PdNi3F8 (R-3)

The starting structure is that of PdF2 (R-3), with the Pd on one of its sites replaced by Ni.

VASP relaxed the atoms and the lattice in PBE+U, with PBE PAW potentials (F, Ni_pv, Pd), a 520 eV cutoff, Gaussian smearing of 0.05 eV, U = 6.2 eV on Ni d and 5×5×5 k-points along the computed cell's own vectors. r2SCAN was run once at that geometry, with no U, from the same starting spins. The spins are collinear and spin–orbit coupling is left out, so no moment has an orbital part. An atom's moment is the part within a sphere round it, so the atoms' moments needn't add up to the cell's. In a test, such moments on V to Ni lay typically 0.2 to 0.4 μB from measured ordered moments. In a test, a search of spin orders like the one below ended with antiparallel spins for three in four known antiferromagnets, and with parallel ones for seven in eight ferromagnets.

Computing times, on virtual CPUs of a shared Intel Xeon server
Method | k-points | Work | Runs | Total CPU time
PBE+U (VASP) | 5×5×5 | 1 cell of 12 atoms, relaxed | 6 | 6.4 h
r2SCAN (VASP) | 5×5×5 | 1 cell of 12 atoms, fixed geometry | 1 | 23 min
A total includes any relaxation, mostly from another method's geometry, and further runs for band edges, spin states, other properties or references, whose cells and meshes can differ.

The PBE+U formation energy is against the pure elements, each relaxed by the same method but with no U on Ni. It includes the fitted corrections of Wang et al. (2021) that the Materials Project uses: −0.462 eV for each F and −2.541 eV for each Ni. In a test on known compounds, such values lay typically 0.05 eV per atom from measured enthalpies, and over 0.18 in one case of ten. It doesn't show whether the crystal is stable against other compounds.

Property | Method and value
Net spin moment of the 12-atom cell | PBE+U gives 4.00 μB, r2SCAN gives 4.01 μB
Formation energy | PBE+U gives −2.055 eV/atom
Volume | PBE+U gives 11.13 Å³ per atom

In PBE+U the state given has antiparallel spins that don't cancel, and a gap at the computed k-points. Its spins started with sizes of 3 μB on Ni. The crystal was first relaxed from a start with parallel spins, and two other patterns of signs were then tried at that geometry. The first state is the one given. The nearest other had antiparallel spins that cancel, and lay 1 meV per atom of Ni above it. So small a difference leaves the true order open. The relaxation kept the symmetry of the atoms and their starting spins. Any distortions of under 0.02 Å were then averaged out.

The crystal is trigonal (R-3). Its 12-atom cell in POSCAR format:
PdNi3F8
1.0
3.6412 2.1023 2.9092
-3.6412 2.1023 2.9092
0 -4.2045 2.9092
F Ni Pd
8 3 1
Direct
0.6629 0.6629 0.6629
0.3643 0.1578 0.8338
0.8338 0.3643 0.1578
0.1578 0.8338 0.3643
0.8422 0.1662 0.6357
0.1662 0.6357 0.8422
0.6357 0.8422 0.1662
0.3371 0.3371 0.3371
0 0.5 0.5
0.5 0 0.5
0.5 0.5 0
0 0 0

Spin moments in μB, in the same order of atoms:
PBE+U: 0.06 −0.03 −0.03 −0.03 −0.03 −0.03 −0.03 0.06 1.84 1.84 1.84 −1.48
r2SCAN: 0.10 0.00 0.00 0.00 0.00 0.00 0.00 0.10 1.76 1.76 1.76 −1.55